Relaxed structures: Mo6IrCu

One point defect at a time was put into Mo6IrCu: Mo vacancy; Ir vacancy; Mo-on-Ir antisite. The perfect cell has 32 atoms. Its lattice was held, and the atoms relaxed.

A neutral Mo vacancy in Mo6IrCu (Pm-3), 32-atom cell, relaxed in r2SCAN:
{"group": "Imm2", "cell": {"a": 9.859, "b": 9.859, "c": 9.859}, "sites": [["Cu", "4c", 0.2472, 0.5, 0.245], ["Cu", "4c", 0.2492, 0.5, 0.7509], ["Ir", "4d", 0, 0.2467, 0.4992], ["Ir", "4d", 0, 0.2542, 0.0093], ["Mo", "2a", 0, 0, 0.1274], ["Mo", "2a", 0, 0, 0.3733], ["Mo", "2a", 0, 0, 0.6281], ["Mo", "2a", 0, 0, 0.8753], ["Mo", "2b", 0, 0.5, 0.3645], ["Mo", "2b", 0, 0.5, 0.6267], ["Mo", "2b", 0, 0.5, 0.888], ["Mo", "8e", 0.1257, 0.2492, 0.247], ["Mo", "8e", 0.1259, 0.249, 0.7516], ["Mo", "8e", 0.2463, 0.3776, 0.4982], ["Mo", "8e", 0.2477, 0.3759, 0.9985]]}

A neutral Mo vacancy in Mo6IrCu (Pm-3), 32-atom cell, relaxed in PBEsol:
{"group": "Imm2", "cell": {"a": 9.805, "b": 9.805, "c": 9.805}, "sites": [["Cu", "4c", 0.2471, 0, 0.2453], ["Cu", "4c", 0.2489, 0, 0.7508], ["Ir", "4d", 0, 0.2462, 0.0085], ["Ir", "4d", 0, 0.2524, 0.499], ["Mo", "2a", 0, 0, 0.364], ["Mo", "2a", 0, 0, 0.6266], ["Mo", "2a", 0, 0, 0.8883], ["Mo", "2b", 0, 0.5, 0.1271], ["Mo", "2b", 0, 0.5, 0.373], ["Mo", "2b", 0, 0.5, 0.6277], ["Mo", "2b", 0, 0.5, 0.8755], ["Mo", "8e", 0.1257, 0.2509, 0.2474], ["Mo", "8e", 0.1257, 0.2509, 0.7515], ["Mo", "8e", 0.2466, 0.1229, 0.4983], ["Mo", "8e", 0.248, 0.124, 0.9988]]}

A neutral Ir vacancy in Mo6IrCu (Pm-3), 32-atom cell, relaxed in r2SCAN:
{"group": "Im-3", "cell": {"a": 9.859}, "sites": [["Cu", "8c", 0.25, 0.25, 0.25], ["Ir", "6b", 0, 0, 0.5], ["Mo", "24g", 0, 0.2449, 0.1243], ["Mo", "24g", 0, 0.2517, 0.3733]]}

A neutral Ir vacancy in Mo6IrCu (Pm-3), 32-atom cell, relaxed in PBEsol:
{"group": "Im-3", "cell": {"a": 9.805}, "sites": [["Cu", "8c", 0.25, 0.25, 0.25], ["Ir", "6b", 0, 0, 0.5], ["Mo", "24g", 0, 0.2451, 0.1241], ["Mo", "24g", 0, 0.2517, 0.3732]]}

A neutral Mo-on-Ir antisite in Mo6IrCu (Pm-3), 32-atom cell, relaxed in r2SCAN:
{"group": "Im-3", "cell": {"a": 9.859}, "sites": [["Cu", "8c", 0.25, 0.25, 0.25], ["Ir", "6b", 0, 0, 0.5], ["Mo", "2a", 0, 0, 0], ["Mo", "24g", 0, 0.2495, 0.3732], ["Mo", "24g", 0, 0.2518, 0.1259]]}

A neutral Mo-on-Ir antisite in Mo6IrCu (Pm-3), 32-atom cell, relaxed in PBEsol:
{"group": "Im-3", "cell": {"a": 9.805}, "sites": [["Cu", "8c", 0.25, 0.25, 0.25], ["Ir", "6b", 0, 0, 0.5], ["Mo", "2a", 0, 0, 0], ["Mo", "24g", 0, 0.2495, 0.3734], ["Mo", "24g", 0, 0.2518, 0.1257]]}
